Relaxed structures: AuAg3

Films of AuAg3 with (11-20) faces were cut to different thicknesses. Each has the bulk's composition, and bare surfaces. Indices refer to the conventional cell of the ordered crystal (R-3m). On the cubic axes of the simpler crystal in which Ag and Au aren't told apart, (11-20) is of the type {110}. The in-plane lattice was held at the bulk's, and all atoms relaxed.

The (11-20) surface of AuAg3 (R-3m), 5.7 Å film, relaxed in PBEsol (VASP):
16
Lattice="9.4906 -0.0003 0 -0.8698 4.9004 0 0 0 17.31" pbc="T T F"
Ag 2.155 1.18 6.579
Ag -0.435 2.45 6.607
Ag 6.466 3.72 6.579
Au 4.745 0 6.666
Au 4.31 2.45 7.779
Ag 0 0 7.87
Ag 6.904 1.264 7.883
Ag 1.717 3.636 7.883
Ag 2.152 1.186 9.427
Ag -0.435 2.45 9.44
Ag 6.469 3.714 9.427
Au 4.745 0 9.531
Au 4.31 2.45 10.644
Ag 0 0 10.703
Ag 6.9 1.27 10.731
Ag 1.72 3.63 10.731
